Relaxed structures: InGa2As3

The Ga and In atoms of InGa2As3 were arranged in different patterns on the sites that they share. All patterns used one cell of 12 atoms with 6 of these sites, and the atoms and the lattice relaxed.

InGa2As3 (Pm), Pm order with 50% unlike pairs, relaxed in r2SCAN (VASP):
{"group": "Pm", "cell": {"a": 7.126, "b": 4.108, "c": 10.069, "beta": 90.18}, "sites": [["As", "1a", 0.3487, 0, 0.0715], ["As", "1a", 0.6772, 0, 0.4237], ["As", "1a", 0.9996, 0, 0.7408], ["As", "1b", 0.1535, 0.5, 0.4221], ["As", "1b", 0.5024, 0.5, 0.7468], ["As", "1b", 0.8181, 0.5, 0.0956], ["Ga", "1a", 0.6676, 0, 0.6667], ["Ga", "1b", 0.1669, 0.5, 0.6663], ["Ga", "1b", 0.5043, 0.5, 0.9937], ["Ga", "1b", 0.8294, 0.5, 0.3409], ["In", "1a", 0.3353, 0, 0.3312], ["In", "1a", 0.9969, 0, 0.0006]]}

InGa2As3 (Pm), Pm order with 50% unlike pairs, relaxed in PBEsol (VASP):
{"group": "Pm", "cell": {"a": 7.121, "b": 4.101, "c": 10.062, "beta": 90.15}, "sites": [["As", "1a", 0.3485, 0, 0.0716], ["As", "1a", 0.6771, 0, 0.4237], ["As", "1a", 0.9995, 0, 0.741], ["As", "1b", 0.1536, 0.5, 0.4223], ["As", "1b", 0.5023, 0.5, 0.7467], ["As", "1b", 0.8178, 0.5, 0.0956], ["Ga", "1a", 0.6676, 0, 0.6668], ["Ga", "1b", 0.1672, 0.5, 0.6667], ["Ga", "1b", 0.5043, 0.5, 0.9932], ["Ga", "1b", 0.8296, 0.5, 0.3408], ["In", "1a", 0.3356, 0, 0.331], ["In", "1a", 0.9971, 0, 0.0006]]}

InGa2As3 (Pm), Pm order with 50% unlike pairs, relaxed in LDA (CP2K):
{"group": "Pm", "cell": {"a": 7.071, "b": 4.073, "c": 9.99, "beta": 90.16}, "sites": [["As", "1a", 0.3489, 0, 0.0717], ["As", "1a", 0.6771, 0, 0.4237], ["As", "1a", 0.9993, 0, 0.741], ["As", "1b", 0.1535, 0.5, 0.4223], ["As", "1b", 0.5021, 0.5, 0.7467], ["As", "1b", 0.8182, 0.5, 0.0955], ["Ga", "1a", 0.6673, 0, 0.6668], ["Ga", "1b", 0.1669, 0.5, 0.6667], ["Ga", "1b", 0.5045, 0.5, 0.9933], ["Ga", "1b", 0.8294, 0.5, 0.3407], ["In", "1a", 0.3354, 0, 0.3311], ["In", "1a", 0.9975, 0, 0.0006]]}

InGa2As3 (Pm), Pm order with 44% unlike pairs, relaxed in r2SCAN (VASP):
{"group": "Pm", "cell": {"a": 7.126, "b": 4.108, "c": 10.058, "beta": 90.02}, "sites": [["As", "1a", 0.0021, 0, 0.7317], ["As", "1a", 0.3473, 0, 0.0879], ["As", "1a", 0.6503, 0, 0.4309], ["As", "1b", 0.1832, 0.5, 0.4149], ["As", "1b", 0.4968, 0.5, 0.7553], ["As", "1b", 0.8199, 0.5, 0.0799], ["Ga", "1a", 0.3374, 0, 0.3333], ["Ga", "1a", 0.6609, 0, 0.6738], ["Ga", "1b", 0.1722, 0.5, 0.6594], ["Ga", "1b", 0.4976, 0.5, 0.001], ["In", "1a", 0.0045, 0, 0.9928], ["In", "1b", 0.8317, 0.5, 0.3396]]}

InGa2As3 (Pm), Pm order with 44% unlike pairs, relaxed in PBEsol (VASP):
{"group": "Pm", "cell": {"a": 7.122, "b": 4.102, "c": 10.052, "beta": 90.01}, "sites": [["As", "1a", 0.0019, 0, 0.7318], ["As", "1a", 0.347, 0, 0.0878], ["As", "1a", 0.6503, 0, 0.4309], ["As", "1b", 0.1831, 0.5, 0.4151], ["As", "1b", 0.4967, 0.5, 0.7552], ["As", "1b", 0.8199, 0.5, 0.08], ["Ga", "1a", 0.3373, 0, 0.3332], ["Ga", "1a", 0.661, 0, 0.674], ["Ga", "1b", 0.1722, 0.5, 0.6598], ["Ga", "1b", 0.4974, 0.5, 0.0007], ["In", "1a", 0.0048, 0, 0.9926], ["In", "1b", 0.8322, 0.5, 0.3395]]}

InGa2As3 (Pm), Pm order with 44% unlike pairs, relaxed in LDA (CP2K):
{"group": "Pm", "cell": {"a": 7.07, "b": 4.073, "c": 9.981, "beta": 90.0}, "sites": [["As", "1a", 0.002, 0, 0.7319], ["As", "1a", 0.3469, 0, 0.0879], ["As", "1a", 0.6504, 0, 0.4308], ["As", "1b", 0.1832, 0.5, 0.4152], ["As", "1b", 0.4969, 0.5, 0.7551], ["As", "1b", 0.8196, 0.5, 0.0799], ["Ga", "1a", 0.3372, 0, 0.3332], ["Ga", "1a", 0.6612, 0, 0.6739], ["Ga", "1b", 0.1723, 0.5, 0.6599], ["Ga", "1b", 0.497, 0.5, 0.0007], ["In", "1a", 0.0046, 0, 0.9927], ["In", "1b", 0.8324, 0.5, 0.3394]]}

InGa2As3 (Cm), relaxed in r2SCAN (VASP):
{"group": "Cm", "cell": {"a": 7.113, "b": 4.115, "c": 10.104, "beta": 90.08}, "sites": [["As", "2a", 0.1668, 0.5, 0.0708], ["As", "2a", 0.3326, 0, 0.4312], ["As", "2a", 0.4995, 0.5, 0.7501], ["Ga", "2a", 0.0003, 0, 0.9933], ["Ga", "2a", 0.3329, 0, 0.6731], ["In", "2a", 0.166, 0.5, 0.3319]]}

InGa2As3 (Cm), relaxed in PBEsol (VASP):
{"group": "Cm", "cell": {"a": 7.1, "b": 4.109, "c": 10.093, "beta": 90.08}, "sites": [["As", "2a", 0.0004, 0, 0.2498], ["As", "2a", 0.1671, 0.5, 0.5689], ["As", "2a", 0.3337, 0, 0.9292], ["Ga", "2a", 0.0002, 0, 0.0064], ["Ga", "2a", 0.167, 0.5, 0.3267], ["In", "2a", 0.3336, 0, 0.6687]]}

InGa2As3 (Cm), relaxed in LDA (CP2K):
{"group": "Cm", "cell": {"a": 7.05, "b": 4.079, "c": 10.023, "beta": 90.08}, "sites": [["As", "2a", 0.0004, 0, 0.2498], ["As", "2a", 0.167, 0.5, 0.5689], ["As", "2a", 0.3337, 0, 0.9292], ["Ga", "2a", 0.0002, 0, 0.0064], ["Ga", "2a", 0.167, 0.5, 0.3267], ["In", "2a", 0.3336, 0, 0.6687]]}
